Trigonal CuAu2PdIn from first principles

This crystal was built from CoAu2AgIn (P3m1; itself made from Au3In2 by substitution) by replacing Co by Cu, then replacing Ag by Pd.

PBEsol: plane-wave DFT (our DFT code), gave the structure
SevenNet-0: machine-learned potential, relaxed for itself
r2SCAN: meta-GGA DFT (our DFT code), relaxed for itself
BEEF-vdW: plane-wave DFT (VASP), relaxed for itself

Computing times, on virtual CPUs of a shared AMD EPYC server
Method | k-points | One run
PBEsol (our DFT code) | 11×11×8 | 66 s on 1 CPU
BEEF-vdW (VASP) | 11×11×8 | not given
r2SCAN (our DFT code) | 11×11×8 | 51 s on 1 CPU
SevenNet-0 | n/a | under 1 s on 1 CPU
One run is the wall time to compute the 5-atom cell from scratch, at fixed geometry with those k-points, plus any analysis of its bands, orbitals and charges, which differs between methods.

A machine-learned potential finds that this structure, once disturbed, distorts and gains at least 61 meV per atom. BEEF-vdW is a GGA with nonlocal correlation for dispersion forces, fitted with surface chemistry in mind. The density of states is a broadened average over interpolated bands, and can be 20% or more from the value at the Fermi level itself. A review of the runs doubts the highest phonon at Γ, formation energy, density of states and volume per atom from r2SCAN (our DFT code) and BEEF-vdW (VASP), as this method may have relaxed the cell to another structure than the given one.

The crystal is trigonal (P3m1). Its primitive cell in POSCAR format:
CuAu2PdIn
1.0
4.3343 0 0
-2.1672 3.7536 0
0 0 5.4324
Cu Pd In Au
1 1 1 2
Direct
0 0 0.886
0 0 0.3932
0.6667 0.3333 0.6348
0.6667 0.3333 0.1483
0.3333 0.6667 0.9376

Property | Method and value
Formation energy (eV/atom) | PBEsol gives −0.045, SevenNet-0 gives −0.105, r2SCAN gives −0.102, BEEF-vdW gives −0.063
Volume per atom (Å³) | PBEsol gives 17.68, SevenNet-0 gives 18.62, r2SCAN gives 18.01, BEEF-vdW gives 19.29
Bulk modulus (GPa) | PBEsol gives 128, SevenNet-0 gives 105
Density of states at E_F (states/eV per atom) | PBEsol gives 0.42, r2SCAN gives 0.38, BEEF-vdW gives 0.41
Shear modulus (GPa) | PBEsol gives 14, SevenNet-0 gives 13
Debye temperature from elasticity (K) | PBEsol gives 138, SevenNet-0 gives 131
Highest phonon at Γ (cm⁻¹) | PBEsol gives 211, SevenNet-0 gives 190, r2SCAN gives 193

It has no band gap in PBEsol.

At 0 K, PBEsol finds no imaginary vibration at the zone centre, though r2SCAN finds almost no stiffness against one strain.